Relaxed structures: Mg2Y3Sc

In Mg2Y3Sc, every Sc atom was replaced by Li, Lu or Hf. Each began in the structure of Mg2Y3Sc, and the atoms and the lattice relaxed within its symmetry.

Mg2Y3Sc (P4/mmm), relaxed in rMS-RPBEl (VASP):
{"group": "P4/mmm", "cell": {"a": 3.737, "c": 12.396}, "sites": [["Mg", "2h", 0.5, 0.5, 0.1632], ["Sc", "1d", 0.5, 0.5, 0.5], ["Y", "1a", 0, 0, 0], ["Y", "2g", 0, 0, 0.3273]]}

Mg2Y3Li (P4/mmm), relaxed in PBEsol (our DFT code):
{"group": "P4/mmm", "cell": {"a": 3.73, "c": 11.228}, "sites": [["Li", "1d", 0.5, 0.5, 0.5], ["Mg", "2h", 0.5, 0.5, 0.1665], ["Y", "1a", 0, 0, 0], ["Y", "2g", 0, 0, 0.3336]]}

Mg2Y3Li (P4/mmm), relaxed in rMS-RPBEl (VASP):
{"group": "P4/mmm", "cell": {"a": 3.798, "c": 11.582}, "sites": [["Li", "1d", 0.5, 0.5, 0.5], ["Mg", "2h", 0.5, 0.5, 0.1659], ["Y", "1a", 0, 0, 0], ["Y", "2g", 0, 0, 0.3328]]}

Mg2Y3Li (P4/mmm), relaxed in HSE06 (our DFT code):
{"group": "P4/mmm", "cell": {"a": 3.806, "c": 11.342}, "sites": [["Li", "1d", 0.5, 0.5, 0.5], ["Mg", "2h", 0.5, 0.5, 0.1651], ["Y", "1a", 0, 0, 0], ["Y", "2g", 0, 0, 0.3329]]}

Mg2Y3Lu (P4/mmm), relaxed in PBEsol (our DFT code):
{"group": "P4/mmm", "cell": {"a": 3.634, "c": 12.509}, "sites": [["Lu", "1d", 0.5, 0.5, 0.5], ["Mg", "2h", 0.5, 0.5, 0.1573], ["Y", "1a", 0, 0, 0], ["Y", "2g", 0, 0, 0.3172]]}

Mg2Y3Lu (P4/mmm), relaxed in rMS-RPBEl (VASP):
{"group": "P4/mmm", "cell": {"a": 3.723, "c": 12.703}, "sites": [["Lu", "1d", 0.5, 0.5, 0.5], ["Mg", "2h", 0.5, 0.5, 0.1567], ["Y", "1a", 0, 0, 0], ["Y", "2g", 0, 0, 0.316]]}

Mg2Y3Lu (P4/mmm), relaxed in HSE06 (our DFT code):
{"group": "P4/mmm", "cell": {"a": 3.681, "c": 13.033}, "sites": [["Lu", "1d", 0.5, 0.5, 0.5], ["Mg", "2h", 0.5, 0.5, 0.155], ["Y", "1a", 0, 0, 0], ["Y", "2g", 0, 0, 0.3137]]}

Mg2Y3Hf (P4/mmm), unstable to distortion according to a learned potential, relaxed in r2SCAN (our DFT code):
{"group": "P4/mmm", "cell": {"a": 3.457, "c": 13.833}, "sites": [["Hf", "1d", 0.5, 0.5, 0.5], ["Mg", "2h", 0.5, 0.5, 0.1651], ["Y", "1a", 0, 0, 0], ["Y", "2g", 0, 0, 0.3375]]}

Mg2Y3Hf (P4/mmm), unstable to distortion according to a learned potential, relaxed in PBEsol (our DFT code):
{"group": "P4/mmm", "cell": {"a": 3.395, "c": 13.734}, "sites": [["Hf", "1d", 0.5, 0.5, 0.5], ["Mg", "2h", 0.5, 0.5, 0.166], ["Y", "1a", 0, 0, 0], ["Y", "2g", 0, 0, 0.3393]]}

Mg2Y3Hf (P4/mmm), unstable to distortion according to a learned potential, relaxed in rMS-RPBEl (VASP):
{"group": "P4/mmm", "cell": {"a": 3.484, "c": 13.841}, "sites": [["Hf", "1d", 0.5, 0.5, 0.5], ["Mg", "2h", 0.5, 0.5, 0.1659], ["Y", "1a", 0, 0, 0], ["Y", "2g", 0, 0, 0.3395]]}

Mg2Y3Hf (P4/mmm), unstable to distortion according to a learned potential, relaxed in HSE06 (our DFT code):
{"group": "P4/mmm", "cell": {"a": 3.478, "c": 13.745}, "sites": [["Hf", "1d", 0.5, 0.5, 0.5], ["Mg", "2h", 0.5, 0.5, 0.1647], ["Y", "1a", 0, 0, 0], ["Y", "2g", 0, 0, 0.3371]]}
